Relaxed structures: Mn3NiCu2Al6

Hydrostatic pressure was applied to Mn3NiCu2Al6. The atoms and the lattice relaxed at each pressure.

Mn3NiCu2Al6 (P2/m), at 1.5 GPa, spin-polarized, relaxed in PBE (VASP):
{"group": "P2/m", "cell": {"a": 7.157, "b": 2.789, "c": 8.38, "beta": 112.99}, "sites": [["Al", "2m", 0.2424, 0, 0.9174], ["Al", "2m", 0.2464, 0, 0.2447], ["Al", "2m", 0.2547, 0, 0.5857], ["Cu", "2n", 0.0019, 0.5, 0.3363], ["Mn", "1h", 0.5, 0.5, 0.5], ["Mn", "2n", 0.4988, 0.5, 0.8362], ["Ni", "1b", 0, 0.5, 0]]}

Mn3NiCu2Al6 (P2/m), at 3 GPa, spin-polarized, relaxed in PBE (VASP):
{"group": "P2/m", "cell": {"a": 7.117, "b": 2.783, "c": 8.362, "beta": 113.07}, "sites": [["Al", "2m", 0.2424, 0, 0.9174], ["Al", "2m", 0.2465, 0, 0.2448], ["Al", "2m", 0.2545, 0, 0.5857], ["Cu", "2n", 0.002, 0.5, 0.3362], ["Mn", "1h", 0.5, 0.5, 0.5], ["Mn", "2n", 0.4987, 0.5, 0.8362], ["Ni", "1b", 0, 0.5, 0]]}

Mn3NiCu2Al6 (P2/m), at 4.5 GPa, spin-polarized, relaxed in PBE (VASP):
{"group": "P2/m", "cell": {"a": 7.076, "b": 2.777, "c": 8.346, "beta": 113.17}, "sites": [["Al", "2m", 0.2424, 0, 0.9173], ["Al", "2m", 0.2466, 0, 0.2449], ["Al", "2m", 0.2544, 0, 0.5856], ["Cu", "2n", 0.0021, 0.5, 0.3361], ["Mn", "1h", 0.5, 0.5, 0.5], ["Mn", "2n", 0.4987, 0.5, 0.8362], ["Ni", "1b", 0, 0.5, 0]]}

Mn3NiCu2Al6 (P2/m), at 6 GPa, spin-polarized, relaxed in PBE (VASP):
{"group": "P2/m", "cell": {"a": 7.035, "b": 2.772, "c": 8.332, "beta": 113.27}, "sites": [["Al", "2m", 0.2425, 0, 0.9173], ["Al", "2m", 0.2467, 0, 0.2449], ["Al", "2m", 0.2542, 0, 0.5856], ["Cu", "2n", 0.0022, 0.5, 0.3361], ["Mn", "1h", 0.5, 0.5, 0.5], ["Mn", "2n", 0.4987, 0.5, 0.8361], ["Ni", "1b", 0, 0.5, 0]]}
